Relaxed structures: CsK2Cu3As2

Hydrostatic pressure was applied to CsK2Cu3As2. The atoms and the lattice relaxed at each pressure.

CsK2Cu3As2 (R-3m), relaxed in PBEsol+D3 (GPAW):
{"group": "R-3m", "cell": {"a": 5.69, "c": 20.7}, "sites": [["As", "6c", 0, 0, 0.2464], ["Cs", "3a", 0, 0, 0], ["Cu", "9d", 0, 0.5, 0.5], ["K", "6c", 0, 0, 0.4108]]}

CsK2Cu3As2 (R-3m), relaxed in r2SCAN+SOC (our DFT code):
{"group": "R-3m", "cell": {"a": 5.856, "c": 20.992}, "sites": [["As", "6c", 0, 0, 0.2435], ["Cs", "3a", 0, 0, 0], ["Cu", "9d", 0, 0.5, 0.5], ["K", "6c", 0, 0, 0.4118]]}

CsK2Cu3As2 (R-3m), relaxed in B3LYP (our DFT code):
{"group": "R-3m", "cell": {"a": 6.115, "c": 21.087}, "sites": [["As", "6c", 0, 0, 0.242], ["Cs", "3a", 0, 0, 0], ["Cu", "9d", 0, 0.5, 0.5], ["K", "6c", 0, 0, 0.411]]}

CsK2Cu3As2 (R-3m), relaxed in WC (SIESTA):
{"group": "R-3m", "cell": {"a": 5.743, "c": 20.866}, "sites": [["As", "6c", 0, 0, 0.2473], ["Cs", "3a", 0, 0, 0], ["Cu", "9d", 0, 0.5, 0.5], ["K", "6c", 0, 0, 0.4119]]}

CsK2Cu3As2 (R-3m), at 2 GPa, relaxed in r2SCAN (our DFT code):
{"group": "R-3m", "cell": {"a": 5.718, "c": 20.638}, "sites": [["As", "6c", 0, 0, 0.246], ["Cs", "3a", 0, 0, 0], ["Cu", "9d", 0, 0.5, 0.5], ["K", "6c", 0, 0, 0.4111]]}

CsK2Cu3As2 (R-3m), at 2 GPa, relaxed in PBEsol (our DFT code):
{"group": "R-3m", "cell": {"a": 5.64, "c": 20.438}, "sites": [["As", "6c", 0, 0, 0.2475], ["Cs", "3a", 0, 0, 0], ["Cu", "9d", 0, 0.5, 0.5], ["K", "6c", 0, 0, 0.4115]]}

CsK2Cu3As2 (R-3m), at 2 GPa, relaxed in PBEsol+D3 (GPAW):
{"group": "R-3m", "cell": {"a": 5.565, "c": 20.325}, "sites": [["As", "6c", 0, 0, 0.2489], ["Cs", "3a", 0, 0, 0], ["Cu", "9d", 0, 0.5, 0.5], ["K", "6c", 0, 0, 0.4107]]}

CsK2Cu3As2 (R-3m), at 2 GPa, relaxed in r2SCAN+SOC (our DFT code):
{"group": "R-3m", "cell": {"a": 5.718, "c": 20.636}, "sites": [["As", "6c", 0, 0, 0.246], ["Cs", "3a", 0, 0, 0], ["Cu", "9d", 0, 0.5, 0.5], ["K", "6c", 0, 0, 0.4111]]}

CsK2Cu3As2 (R-3m), at 2 GPa, relaxed in B3LYP (our DFT code):
{"group": "R-3m", "cell": {"a": 5.922, "c": 20.739}, "sites": [["As", "6c", 0, 0, 0.2452], ["Cs", "3a", 0, 0, 0], ["Cu", "9d", 0, 0.5, 0.5], ["K", "6c", 0, 0, 0.4105]]}

CsK2Cu3As2 (R-3m), at 2 GPa, relaxed in HSE06 (VASP):
{"group": "R-3m", "cell": {"a": 5.793, "c": 20.608}, "sites": [["As", "6c", 0, 0, 0.246], ["Cs", "3a", 0, 0, 0], ["Cu", "9d", 0, 0.5, 0.5], ["K", "6c", 0, 0, 0.4102]]}

CsK2Cu3As2 (R-3m), at 2 GPa, relaxed in WC (SIESTA):
{"group": "R-3m", "cell": {"a": 5.63, "c": 20.501}, "sites": [["As", "6c", 0, 0, 0.2495], ["Cs", "3a", 0, 0, 0], ["Cu", "9d", 0, 0.5, 0.5], ["K", "6c", 0, 0, 0.4117]]}

CsK2Cu3As2 (R-3m), at 4 GPa, relaxed in r2SCAN (our DFT code):
{"group": "R-3m", "cell": {"a": 5.616, "c": 20.372}, "sites": [["As", "6c", 0, 0, 0.2478], ["Cs", "3a", 0, 0, 0], ["Cu", "9d", 0, 0.5, 0.5], ["K", "6c", 0, 0, 0.4108]]}

CsK2Cu3As2 (R-3m), at 4 GPa, relaxed in PBEsol (our DFT code):
{"group": "R-3m", "cell": {"a": 5.543, "c": 20.166}, "sites": [["As", "6c", 0, 0, 0.2493], ["Cs", "3a", 0, 0, 0], ["Cu", "9d", 0, 0.5, 0.5], ["K", "6c", 0, 0, 0.4113]]}

CsK2Cu3As2 (R-3m), at 4 GPa, relaxed in PBEsol+D3 (GPAW):
{"group": "R-3m", "cell": {"a": 5.472, "c": 20.033}, "sites": [["As", "6c", 0, 0, 0.2507], ["Cs", "3a", 0, 0, 0], ["Cu", "9d", 0, 0.5, 0.5], ["K", "6c", 0, 0, 0.4109]]}

CsK2Cu3As2 (R-3m), at 4 GPa, relaxed in r2SCAN+SOC (our DFT code):
{"group": "R-3m", "cell": {"a": 5.616, "c": 20.371}, "sites": [["As", "6c", 0, 0, 0.2478], ["Cs", "3a", 0, 0, 0], ["Cu", "9d", 0, 0.5, 0.5], ["K", "6c", 0, 0, 0.4108]]}

CsK2Cu3As2 (R-3m), at 4 GPa, relaxed in B3LYP (our DFT code):
{"group": "R-3m", "cell": {"a": 5.789, "c": 20.472}, "sites": [["As", "6c", 0, 0, 0.2473], ["Cs", "3a", 0, 0, 0], ["Cu", "9d", 0, 0.5, 0.5], ["K", "6c", 0, 0, 0.4104]]}

CsK2Cu3As2 (R-3m), at 4 GPa, relaxed in HSE06 (VASP):
{"group": "R-3m", "cell": {"a": 5.686, "c": 20.321}, "sites": [["As", "6c", 0, 0, 0.2479], ["Cs", "3a", 0, 0, 0], ["Cu", "9d", 0, 0.5, 0.5], ["K", "6c", 0, 0, 0.4102]]}

CsK2Cu3As2 (R-3m), at 4 GPa, relaxed in WC (SIESTA):
{"group": "R-3m", "cell": {"a": 5.544, "c": 20.221}, "sites": [["As", "6c", 0, 0, 0.2511], ["Cs", "3a", 0, 0, 0], ["Cu", "9d", 0, 0.5, 0.5], ["K", "6c", 0, 0, 0.4117]]}

CsK2Cu3As2 (R-3m), at 8 GPa, relaxed in r2SCAN (our DFT code):
{"group": "R-3m", "cell": {"a": 5.467, "c": 19.954}, "sites": [["As", "6c", 0, 0, 0.2504], ["Cs", "3a", 0, 0, 0], ["Cu", "9d", 0, 0.5, 0.5], ["K", "6c", 0, 0, 0.4108]]}

CsK2Cu3As2 (R-3m), at 8 GPa, relaxed in PBEsol (our DFT code):
{"group": "R-3m", "cell": {"a": 5.401, "c": 19.735}, "sites": [["As", "6c", 0, 0, 0.252], ["Cs", "3a", 0, 0, 0], ["Cu", "9d", 0, 0.5, 0.5], ["K", "6c", 0, 0, 0.4114]]}

CsK2Cu3As2 (R-3m), at 8 GPa, relaxed in PBEsol+D3 (GPAW):
{"group": "R-3m", "cell": {"a": 5.338, "c": 19.577}, "sites": [["As", "6c", 0, 0, 0.2534], ["Cs", "3a", 0, 0, 0], ["Cu", "9d", 0, 0.5, 0.5], ["K", "6c", 0, 0, 0.4115]]}

CsK2Cu3As2 (R-3m), at 8 GPa, relaxed in r2SCAN+SOC (our DFT code):
{"group": "R-3m", "cell": {"a": 5.467, "c": 19.954}, "sites": [["As", "6c", 0, 0, 0.2504], ["Cs", "3a", 0, 0, 0], ["Cu", "9d", 0, 0.5, 0.5], ["K", "6c", 0, 0, 0.4108]]}

CsK2Cu3As2 (R-3m), at 8 GPa, relaxed in B3LYP (our DFT code):
{"group": "R-3m", "cell": {"a": 5.607, "c": 20.047}, "sites": [["As", "6c", 0, 0, 0.2502], ["Cs", "3a", 0, 0, 0], ["Cu", "9d", 0, 0.5, 0.5], ["K", "6c", 0, 0, 0.4106]]}

CsK2Cu3As2 (R-3m), at 8 GPa, relaxed in HSE06 (VASP):
{"group": "R-3m", "cell": {"a": 5.516, "c": 19.859}, "sites": [["As", "6c", 0, 0, 0.2508], ["Cs", "3a", 0, 0, 0], ["Cu", "9d", 0, 0.5, 0.5], ["K", "6c", 0, 0, 0.4105]]}

CsK2Cu3As2 (R-3m), at 8 GPa, relaxed in WC (SIESTA):
{"group": "R-3m", "cell": {"a": 5.411, "c": 19.784}, "sites": [["As", "6c", 0, 0, 0.2535], ["Cs", "3a", 0, 0, 0], ["Cu", "9d", 0, 0.5, 0.5], ["K", "6c", 0, 0, 0.4121]]}
